Computed properties of ZrTiCo2As2 (P-4m2)

ZrTiCo2As2 was modelled from TiCoSb (F-43m) by replacing 50% of the Ti by Zr in an ordered pattern, then replacing Sb by As.

Our DFT code relaxed the cell in r2SCAN, with our DFT code's soft PAW datasets, plane waves to 500 eV, Gaussian smearing of 0.02 eV. A copy was also relaxed with PBEsol (VASP) and the machine-learned potential PET-OMat-S+D3(BJ).

Computing times, on virtual CPUs of a shared Intel Xeon (Granite Rapids) server
Method | k-points | One run
r2SCAN (our DFT code) | 6×6×4 | 70 s on 1 CPU
PBEsol (VASP) | 6×6×4 | not given
r2SCAN+rVV10 (our DFT code) | 6×6×4 | 30 s on 1 CPU
PBE0 (VASP) | 3×3×2 | not given
HSE03 (our DFT code) | 3×3×2 | 37 s on 1 CPU
G0W0@PBE (VASP) | 3×3×2 | not given
PET-OMat-S+D3(BJ) | n/a | under 1 s on 1 CPU
One run is the wall time to compute the 6-atom cell from scratch, at fixed geometry with those k-points, plus any analysis of its bands, orbitals and charges, which differs between methods.

The properties listed below are for a state with no moment on Co. A static permittivity above about 25 can be sensitive to the pseudopotential for Ti. Programs then differ by 10 to 40%, and two that agree can share an error.

data_ZrTiCo2As2
_symmetry_space_group_name_H-M 'P-4m2'
_symmetry_Int_Tables_number 115
_cell_length_a 4.025
_cell_length_b 4.025
_cell_length_c 5.694
_cell_angle_alpha 90
_cell_angle_beta 90
_cell_angle_gamma 90
loop_
_atom_site_label
_atom_site_fract_x
_atom_site_fract_y
_atom_site_fract_z
Zr1 0 0 0
Ti1 0.5 0.5 0.5
Co1 0.5 0 0.2612
As1 0 0 0.5
As2 0.5 0.5 0

Band gap (eV): r2SCAN gives 1.25, PBEsol gives 1.11
Formation energy (eV/atom): r2SCAN gives −0.874, PBEsol gives −0.906, PET-OMat-S+D3(BJ) gives −0.885
Volume per atom (Å³): r2SCAN gives 15.37, PBEsol gives 15.12, PET-OMat-S+D3(BJ) gives 15.11
Mean static permittivity: r2SCAN gives 27.8, PBEsol gives 28.7

In r2SCAN the gap is indirect; the valence edge is mainly Co d; the conduction edge is mainly Co d and Zr d. The hybrid PBE0 in the program VASP disagrees on the band gap, giving 2.47 eV.

At 0 K, r2SCAN finds no imaginary vibration at the zone centre.